Relaxed structures: CoZnAsBr

Films of CoZnAsBr with (11-20) faces were cut to different thicknesses. Each has the bulk's composition, and bare surfaces. Indices refer to the conventional cell of the ordered crystal (R3m). The in-plane lattice was held at the bulk's, and all atoms relaxed.

The (11-20) surface of CoZnAsBr (R3m), 3.5 Å film, relaxed in PBEsol (Quantum ESPRESSO):
8
Lattice="7.6368 0.0036 0 -1.6053 5.8428 0 0 0 14.7514" pbc="T T F"
Br 5.017 1.618 6.245
As 1.679 3.892 6.191
Zn 0.592 1.99 7.315
Co 3.267 2.731 7.356
Zn -0.211 4.912 7.437
Co 2.464 5.653 7.396
Br 4.214 4.539 8.506
As 2.482 0.971 8.561

The (11-20) surface of CoZnAsBr (R3m), 5.3 Å film, relaxed in PBEsol (Quantum ESPRESSO):
12
Lattice="7.6368 0.0036 0 -1.6053 5.8428 0 0 0 16.5027" pbc="T T F"
Br 5.556 1.023 5.673
As 1.693 3.602 6.548
Zn -0.457 2.379 6.961
Co 2.7 5.495 7.091
Zn 0.567 0.4 8.251
As 2.934 0.997 8.251
Co 3.032 3.279 8.251
Br 5.344 3.941 8.251
Co 2.7 5.495 9.412
Zn -0.457 2.379 9.541
As 1.693 3.602 9.955
Br 5.556 1.023 10.83

The (11-20) surface of CoZnAsBr (R3m), 7.0 Å film, relaxed in PBEsol (Quantum ESPRESSO):
16
Lattice="7.6368 0.0036 0 -1.6053 5.8428 0 0 0 18.2541" pbc="T T F"
Br 6.472 0.824 6.539
As 1.477 4.541 6.468
Zn -0.855 5.168 7.366
Zn 0.119 2.662 7.519
Co 2.402 3.072 7.928
Br 4.715 3.669 8.207
Co 2.751 5.48 8.171
As 2.423 0.89 8.352
As 1.62 3.812 9.902
Br 5.518 0.747 10.047
Co 3.554 2.558 10.083
Co 3.205 0.151 10.326
Zn -0.684 5.583 10.735
Zn -0.052 2.247 10.888
Br 5.67 3.745 11.715
As 2.28 1.619 11.787
